Relaxed structures from a DFT study of Bi on Ga's site in GaN (P63mc)

They can include metastable forms and reference structures, such as a clean host or a free molecule. Learned potentials proposed many of the starting structures, and made any amorphous part.

A periodic cell (BiGa35N36, charge +1, net moment 1 μB), relaxed in DD-RSH-CAM:
72
Lattice="9.5516 0 0 4.7758 8.2719 0 0 0 10.3689" pbc="T T T"
Ga 3.25 1.843 0.003
Ga 6.322 1.845 0.003
Bi 9.569 1.846 0.017
Ga 7.932 4.642 0.006
Ga 11.183 4.647 0.003
Ga 6.396 7.303 0.005
Ga 12.721 7.307 0.003
N 4.777 4.593 1.944
N 9.554 7.351 1.945
N 3.18 1.833 1.951
N 6.376 1.834 1.952
N 7.966 4.59 1.954
N 11.14 4.59 1.952
N 6.369 7.356 1.954
N 12.739 7.357 1.952
N 9.554 1.837 2.218
Ga 4.779 0.912 2.591
Ga 3.189 3.676 2.589
Ga 6.366 3.676 2.591
Ga 4.778 6.428 2.591
Ga 7.967 6.435 2.591
Ga 11.142 6.435 2.591
Ga 1.642 0.889 2.671
Ga 7.915 0.89 2.669
Ga 9.554 3.731 2.671
N 4.784 0.919 4.535
N 3.194 3.681 4.535
N 6.372 3.681 4.537
N 4.783 6.433 4.537
N 7.97 6.438 4.536
N 11.15 6.438 4.535
N 1.615 0.913 4.599
N 7.953 0.914 4.598
N 9.559 3.697 4.6
Ga 9.559 1.841 5.184
Ga 3.21 1.85 5.182
Ga 6.357 1.85 5.183
Ga 4.782 4.597 5.18
Ga 7.948 4.61 5.182
Ga 11.169 4.61 5.182
Ga 6.376 7.333 5.182
Ga 12.742 7.335 5.183
Ga 9.559 7.356 5.178
N 3.204 1.848 7.124
N 6.354 1.847 7.125
N 4.778 4.593 7.137
N 7.943 4.603 7.124
N 11.164 4.603 7.124
N 6.369 7.329 7.124
N 12.74 7.331 7.125
N 9.554 7.351 7.133
N 9.555 1.837 7.167
Ga 1.63 0.896 7.687
Ga 7.93 0.899 7.691
Ga 9.554 3.716 7.687
Ga 4.779 0.916 7.766
Ga 3.19 3.677 7.769
Ga 6.366 3.677 7.769
Ga 4.779 6.427 7.769
Ga 7.964 6.433 7.767
Ga 11.145 6.434 7.766
N 1.766 0.821 9.639
N 7.819 0.835 9.646
N 9.556 3.872 9.64
N 4.787 0.913 9.719
N 3.186 3.675 9.731
N 6.378 3.676 9.73
N 4.783 6.439 9.73
N 7.973 6.439 9.721
N 11.146 6.443 9.72
Ga 4.781 4.597 10.365
Ga 9.559 7.355 10.364

A periodic cell (BiGa35N36), relaxed in DD-RSH-CAM:
72
Lattice="9.5516 0 0 4.7758 8.2719 0 0 0 10.3689" pbc="T T T"
Bi 9.557 1.828 0.046
N 3.173 1.831 1.938
N 6.375 1.831 1.938
N 4.774 4.595 1.934
N 7.968 4.589 1.943
N 11.132 4.59 1.94
N 6.366 7.364 1.942
N 9.549 7.351 1.933
N 12.733 7.364 1.938
N 9.552 1.841 2.384
Ga 4.775 0.915 2.57
Ga 3.18 3.674 2.569
Ga 6.368 3.674 2.571
Ga 4.773 6.436 2.57
Ga 7.96 6.434 2.572
Ga 11.14 6.435 2.571
Ga 1.626 0.899 2.683
Ga 7.925 0.9 2.68
Ga 9.551 3.718 2.685
N 4.779 0.918 4.518
N 3.19 3.682 4.519
N 6.368 3.681 4.521
N 4.779 6.433 4.519
N 7.965 6.437 4.52
N 11.144 6.438 4.519
N 1.633 0.9 4.617
N 7.926 0.901 4.615
N 9.555 3.724 4.62
Ga 9.554 1.841 5.136
Ga 6.345 1.85 5.176
Ga 3.212 1.851 5.176
Ga 4.778 4.598 5.165
Ga 7.942 4.614 5.179
Ga 11.167 4.615 5.178
Ga 6.374 7.329 5.177
Ga 12.734 7.329 5.176
Ga 9.553 7.355 5.165
N 9.548 1.834 7.133
N 3.206 1.854 7.11
N 6.338 1.853 7.109
N 4.773 4.593 7.124
N 7.931 4.605 7.114
N 11.168 4.605 7.113
N 6.363 7.319 7.111
N 9.548 7.349 7.123
N 12.735 7.318 7.109
Ga 1.626 0.897 7.675
Ga 7.92 0.896 7.674
Ga 9.55 3.711 7.679
Ga 4.773 0.916 7.766
Ga 3.187 3.677 7.763
Ga 6.361 3.676 7.762
Ga 4.773 6.427 7.762
Ga 7.957 6.431 7.768
Ga 11.14 6.432 7.766
N 1.796 0.81 9.588
N 7.767 0.811 9.589
N 9.557 3.889 9.597
N 4.779 0.912 9.713
N 3.185 3.677 9.723
N 6.373 3.674 9.722
N 4.777 6.441 9.722
N 7.964 6.432 9.718
N 11.138 6.435 9.714
Ga 3.229 1.831 10.347
Ga 6.329 1.829 10.347
Ga 11.159 4.634 10.35
Ga 6.396 7.327 10.35
Ga 12.707 7.326 10.347
Ga 9.551 7.352 10.347
Ga 4.779 4.599 10.354
Ga 7.95 4.629 10.352
